Ta3MoGe4Si4 (I4mm)

This crystal was built from WGeSi (I4mm; itself made from WSi2 by substitution) by replacing W by Ta, then replacing 25% of the Ta by Mo in an ordered pattern.

Method
We optimised the atoms and lattice with plane-wave PBE, keeping the symmetry. For comparison we relaxed it with the machine-learned potential MACE-MPA-0.

Computing times, on virtual CPUs of a shared Intel Xeon (Granite Rapids) server
Method | k-points | One run
PBE | 6×6×6 | 2.4 min on 1 CPU
MACE-MPA-0 | n/a | under 1 s on 1 CPU
One run is the wall time to compute the 12-atom cell from scratch, at fixed geometry with those k-points, plus any analysis of its bands, orbitals and charges, which differs between methods.

The density of states is a broadened average over interpolated bands, and can be 20% or more from the value at the Fermi level itself.

Structure
Tetragonal, I4mm (No. 107), with a = 4.709 Å, c = 16.578 Å
Si 2a (0, 0, 0.8328), 4b (0, 1/2, 0.0807), 2a (0, 0, 0.3328)
Ge 2a (0, 0, 0.6659), 4b (0, 1/2, 0.4178), 2a (0, 0, 0.1654)
Mo 2a (0, 0, 0.0017)
Ta 4b (0, 1/2, 0.2515), 2a (0, 0, 0.5013)

Properties
Property | PBE | MACE-MPA-0
Formation energy (eV/atom) | −0.271 | −0.274
Volume per atom (Å³) | 15.32 | 15.09
Bulk modulus (GPa) | n/a | 160
Density of states within 0.4 eV of E_F (states/eV per atom) | 0.28 | n/a

It has no band gap in PBE.

Stability
At 0 K, MACE-MPA-0 finds no imaginary vibration in a supercell of 48 atoms.